Relaxed structures: Zr2S3Se

In Zr2S3Se, every Zr atom was replaced by Ti or Ge. Each began in the structure of Zr2S3Se, and the atoms and the lattice relaxed within its symmetry.

Ti2S3Se (P3m1), held on the lattice of Zr2S3Se, relaxed in PBE+D3(BJ) (GPAW):
{"group": "P3m1", "cell": {"a": 3.659, "c": 11.721}, "sites": [["S", "1a", 0, 0, 0.4894], ["S", "1b", "1/3", "2/3", 0.7577], ["S", "1c", "2/3", "1/3", 0.2656], ["Se", "1a", 0, 0, 0.9964], ["Ti", "1b", "1/3", "2/3", 0.3773], ["Ti", "1c", "2/3", "1/3", 0.8635]]}
